Trigonal SnHfO3 from first principles

This crystal was modelled from PbHfO3 (R3c) by replacing Pb by Sn, then relaxing it anew from a structure of space group R-3c.

Structure relaxed by r2SCAN in our DFT code. Also run on that structure: the hybrid HSE06 (our DFT code). Relaxed separately: PBEsol (our DFT code).

Computing times, on virtual CPUs of a shared AMD EPYC server
Method | k-points | One run
r2SCAN (our DFT code) | 6×6×6 | 46 s on 1 CPU
PBEsol (our DFT code) | 6×6×6 | 25 s on 1 CPU
MS0 (VASP) | 6×6×6 | not given
rSCAN (GPAW) | 6×6×6 | not given
RS-DDH (our DFT code) | 3×3×3 | 31 s on 1 CPU
HSE06 (our DFT code) | 4×4×4 | 32 s on 2 CPUs
RPA@r2SCAN (VASP) | n/a | not given
One run is the wall time to compute the 10-atom cell from scratch, at fixed geometry with those k-points, plus any analysis of its bands, orbitals and charges, which differs between methods. One run of RS-DDH (our DFT code) leaves out the run for its permittivity. Semilocal runs correct the energies, forces and stresses of HSE06 (our DFT code) for a coarse k-mesh, and a single run's time leaves them out. The RPA's time for a cell covers about twenty starts of its program, on the primitive cell and several k-meshes, which count as one run.

A machine-learned potential finds that this structure, once disturbed, distorts and gains at least 49 meV per atom. The HSE06 k-mesh is coarse, which can put its gap about 0.05 eV off.

The crystal is trigonal (R-3c). Its primitive cell in extended XYZ format, in Å:
10
Lattice="2.8941 1.6709 4.704 -2.8941 1.6709 4.704 0 -3.3418 4.704" pbc="T T T"
O -0.433 1.671 8.232
O 0.433 -1.671 5.88
O -1.231 -1.21 8.232
O 1.231 1.21 5.88
O 1.663 -0.461 8.232
O -1.663 0.461 5.88
Hf 0 0 0
Hf 0 0 7.056
Sn 0 0 3.528
Sn 0 0 10.584

At 0 K, r2SCAN finds it unstable, with imaginary vibration at the zone centre (down to 116i cm⁻¹). In r2SCAN another structure, of space group R3m, lies 105 meV/atom lower. The RPA's numerical error is about 5 meV per atom in a crystal with a clear gap and 15 in one without, or at times three times that, so it doesn't resolve smaller differences. Between two structures, the frozen 4f shell of Hf can add up to 5 meV per atom for each 1% by which their volumes differ. In RPA@r2SCAN (VASP), at the r2SCAN geometry, this crystal's formation energy from the elements is −2.610 eV/atom, and another structure, of space group R3m, lies 92 meV/atom lower.

Property | Method and value
Band gap (eV) | r2SCAN gives 2.38, HSE06 gives 2.92, PBEsol gives 1.97
Formation energy (eV/atom) | r2SCAN gives −2.593, PBEsol gives −2.491
Volume per atom (Å³) | r2SCAN gives 13.65, PBEsol gives 13.49
Harmonic-mean electron mass (m_e) | r2SCAN gives 0.410, HSE06 gives 0.394, PBEsol gives 0.394
Harmonic-mean hole mass (m_e) | r2SCAN gives 0.58, HSE06 gives 0.55, PBEsol gives 0.54

In r2SCAN the gap is direct in this ordered cell; the valence edge is mainly O p and Sn s; the conduction edge is mainly Sn p.